Relaxed structures: La4Se3SCl4

Biaxial strain was applied to La4Se3SCl4 in the (001) plane. Positive strain is tensile. Indices refer to the conventional cell of the ordered crystal (Pm). The atoms and the rest of the lattice relaxed, so that the only stress is the imposed one.

La4Se3SCl4 (Pm), -1.2% biaxial strain in the (001) plane, relaxed in r2SCAN:
{"group": "Pm", "cell": {"a": 7.509, "b": 4.296, "c": 9.208, "beta": 90.18}, "sites": [["Cl", "1a", 0.1361, 0, 0.5593], ["Cl", "1a", 0.6357, 0, 0.9397], ["Cl", "1b", 0.3655, 0.5, 0.062], ["Cl", "1b", 0.8635, 0.5, 0.438], ["La", "1a", 0.2402, 0, 0.8685], ["La", "1a", 0.7399, 0, 0.6273], ["La", "1b", 0.2682, 0.5, 0.3687], ["La", "1b", 0.7554, 0.5, 0.1346], ["S", "1a", 0.5375, 0, 0.3295], ["Se", "1a", 0.0405, 0, 0.1724], ["Se", "1b", 0.4596, 0.5, 0.6725], ["Se", "1b", 0.9579, 0.5, 0.8275]]}

La4Se3SCl4 (Pm), -1.2% biaxial strain in the (001) plane, relaxed in PBEsol:
{"group": "Pm", "cell": {"a": 7.387, "b": 4.226, "c": 9.076, "beta": 90.16}, "sites": [["Cl", "1a", 0.1366, 0, 0.5598], ["Cl", "1a", 0.636, 0, 0.9391], ["Cl", "1b", 0.3647, 0.5, 0.062], ["Cl", "1b", 0.8644, 0.5, 0.4378], ["La", "1a", 0.2422, 0, 0.8677], ["La", "1a", 0.7418, 0, 0.628], ["La", "1b", 0.266, 0.5, 0.3678], ["La", "1b", 0.7527, 0.5, 0.136], ["S", "1a", 0.5389, 0, 0.3283], ["Se", "1a", 0.0414, 0, 0.1732], ["Se", "1b", 0.4587, 0.5, 0.6732], ["Se", "1b", 0.9566, 0.5, 0.8271]]}

La4Se3SCl4 (Pm), +1.2% biaxial strain in the (001) plane, relaxed in r2SCAN:
{"group": "Pm", "cell": {"a": 7.691, "b": 4.4, "c": 9.03, "beta": 90.26}, "sites": [["Cl", "1a", 0.1341, 0, 0.5581], ["Cl", "1a", 0.6342, 0, 0.9408], ["Cl", "1b", 0.3686, 0.5, 0.0611], ["Cl", "1b", 0.8645, 0.5, 0.4391], ["La", "1a", 0.2361, 0, 0.8704], ["La", "1a", 0.7346, 0, 0.624], ["La", "1b", 0.2721, 0.5, 0.3709], ["La", "1b", 0.7602, 0.5, 0.131], ["S", "1a", 0.5373, 0, 0.3322], ["Se", "1a", 0.0407, 0, 0.1716], ["Se", "1b", 0.4595, 0.5, 0.6727], ["Se", "1b", 0.9581, 0.5, 0.8282]]}

La4Se3SCl4 (Pm), +1.2% biaxial strain in the (001) plane, relaxed in PBEsol:
{"group": "Pm", "cell": {"a": 7.566, "b": 4.328, "c": 8.894, "beta": 90.21}, "sites": [["Cl", "1a", 0.1344, 0, 0.5579], ["Cl", "1a", 0.6341, 0, 0.9407], ["Cl", "1b", 0.3679, 0.5, 0.0603], ["Cl", "1b", 0.866, 0.5, 0.4397], ["La", "1a", 0.239, 0, 0.8689], ["La", "1a", 0.7377, 0, 0.6258], ["La", "1b", 0.2687, 0.5, 0.3692], ["La", "1b", 0.7561, 0.5, 0.1336], ["S", "1a", 0.5389, 0, 0.3302], ["Se", "1a", 0.0413, 0, 0.1725], ["Se", "1b", 0.459, 0.5, 0.6733], ["Se", "1b", 0.957, 0.5, 0.8278]]}

La4Se3SCl4 (Pm), +2.4% biaxial strain in the (001) plane, relaxed in r2SCAN:
{"group": "Pm", "cell": {"a": 7.783, "b": 4.453, "c": 8.955, "beta": 90.31}, "sites": [["Cl", "1a", 0.1336, 0, 0.5575], ["Cl", "1a", 0.6341, 0, 0.9414], ["Cl", "1b", 0.3698, 0.5, 0.0607], ["Cl", "1b", 0.8642, 0.5, 0.4395], ["La", "1a", 0.2341, 0, 0.8716], ["La", "1a", 0.7317, 0, 0.6223], ["La", "1b", 0.2741, 0.5, 0.3722], ["La", "1b", 0.7628, 0.5, 0.1288], ["S", "1a", 0.5363, 0, 0.3335], ["Se", "1a", 0.0403, 0, 0.1712], ["Se", "1b", 0.46, 0.5, 0.673], ["Se", "1b", 0.9589, 0.5, 0.8284]]}

La4Se3SCl4 (Pm), +2.4% biaxial strain in the (001) plane, relaxed in PBEsol:
{"group": "Pm", "cell": {"a": 7.656, "b": 4.38, "c": 8.814, "beta": 90.24}, "sites": [["Cl", "1a", 0.1338, 0, 0.5571], ["Cl", "1a", 0.6336, 0, 0.9415], ["Cl", "1b", 0.3692, 0.5, 0.0596], ["Cl", "1b", 0.8662, 0.5, 0.4405], ["La", "1a", 0.2374, 0, 0.8697], ["La", "1a", 0.7356, 0, 0.6245], ["La", "1b", 0.2701, 0.5, 0.3701], ["La", "1b", 0.7578, 0.5, 0.1322], ["S", "1a", 0.5384, 0, 0.3311], ["Se", "1a", 0.041, 0, 0.1723], ["Se", "1b", 0.4594, 0.5, 0.6734], ["Se", "1b", 0.9575, 0.5, 0.828]]}

La4Se3SCl4 (Pm), +2.4% biaxial strain in the (001) plane, other dimensions held, relaxed in r2SCAN:
{"group": "Pm", "cell": {"a": 7.783, "b": 4.453, "c": 9.114, "beta": 90.22}, "sites": [["Cl", "1a", 0.1336, 0, 0.5584], ["Cl", "1a", 0.6349, 0, 0.9405], ["Cl", "1b", 0.3695, 0.5, 0.0621], ["Cl", "1b", 0.8625, 0.5, 0.438], ["La", "1a", 0.2338, 0, 0.8719], ["La", "1a", 0.7314, 0, 0.6216], ["La", "1b", 0.2757, 0.5, 0.3731], ["La", "1b", 0.7646, 0.5, 0.1275], ["S", "1a", 0.5339, 0, 0.3353], ["Se", "1a", 0.0391, 0, 0.1702], ["Se", "1b", 0.4606, 0.5, 0.6727], ["Se", "1b", 0.9603, 0.5, 0.8287]]}

La4Se3SCl4 (Pm), +2.4% biaxial strain in the (001) plane, other dimensions held, relaxed in PBEsol:
{"group": "Pm", "cell": {"a": 7.656, "b": 4.38, "c": 8.981, "beta": 90.19}, "sites": [["Cl", "1a", 0.1343, 0, 0.5579], ["Cl", "1a", 0.6345, 0, 0.9407], ["Cl", "1b", 0.3685, 0.5, 0.0609], ["Cl", "1b", 0.8646, 0.5, 0.4392], ["La", "1a", 0.2373, 0, 0.8697], ["La", "1a", 0.7356, 0, 0.6244], ["La", "1b", 0.2713, 0.5, 0.3704], ["La", "1b", 0.7588, 0.5, 0.1317], ["S", "1a", 0.5367, 0, 0.3324], ["Se", "1a", 0.0403, 0, 0.1715], ["Se", "1b", 0.4597, 0.5, 0.6729], ["Se", "1b", 0.9583, 0.5, 0.8283]]}
